Crystal record: Sc2TaNbO8 (P1)

Sc2TaNbO8 was derived from ScTaO4 (Pc; itself made from HfO2 by substitution) by replacing 50% of the Ta by Nb in an ordered pattern.

Quantum ESPRESSO relaxed the cell in PBEsol, with GBRV 1.5 ultrasoft PBEsol pseudopotentials, cutoffs of 50 Ry for the orbitals and 400 Ry for the density, and Gaussian smearing of 0.02 eV. That geometry also served for G0W0@PBE (VASP) and r2SCAN (GPAW).

Computing times, on virtual CPUs of a shared server
Method | k-points | One run
PBEsol (Quantum ESPRESSO) | 5×5×5 | 2.1 min on 8 CPUs
r2SCAN (GPAW) | 5×5×5 | not given
HSE06 (VASP) | 3×3×3 | not given
G0W0@PBE (VASP) | 3×2×2 | not given
One run is the wall time to compute the 12-atom cell from scratch, at fixed geometry with those k-points, plus any analysis of its bands, orbitals and charges, which differs between methods.

The G0W0@PBE k-mesh misses a band edge, which was reached by a step of 0.14 eV along the PBEsol bands.

The crystal is triclinic (P1). Its primitive cell in fractional coordinates:
a, b, c = 4.996, 5.07, 5.14 Å; α, β, γ = 89.87°, 99.3°, 90.01°
O 0.5669 0.4886 0.0269
O 0.4584 0.9944 0.4814
O 0.4576 0.0057 0.9806
O 0.5646 0.5136 0.5271
O 0.9176 0.0858 0.6639
O 0.0596 0.6037 0.8303
O 0.0572 0.3952 0.3294
O 0.9169 0.9132 0.1638
Sc 0.2786 0.7077 0.209
Sc 0.2766 0.2934 0.7096
Nb 0.7248 0.2076 0.2887
Ta 0.7212 0.7913 0.7893

Property | Method and value
Band gap (eV) | PBEsol gives 2.75, G0W0@PBE gives 4.15, r2SCAN gives 3.22
Formation energy (eV/atom) | PBEsol gives −3.219
Volume per atom (Å³) | PBEsol gives 10.71
Harmonic-mean electron mass (m_e) | PBEsol gives 1.415
Harmonic-mean hole mass (m_e) | PBEsol gives 3.72

In PBEsol the gap is indirect; the valence edge is mainly O p. PBE in the program VASP disagrees on the harmonic-mean hole mass, giving 2.47 m_e. The machine-learned potential MACE-MPA-0 has no result, as it relaxes the crystal to another structure.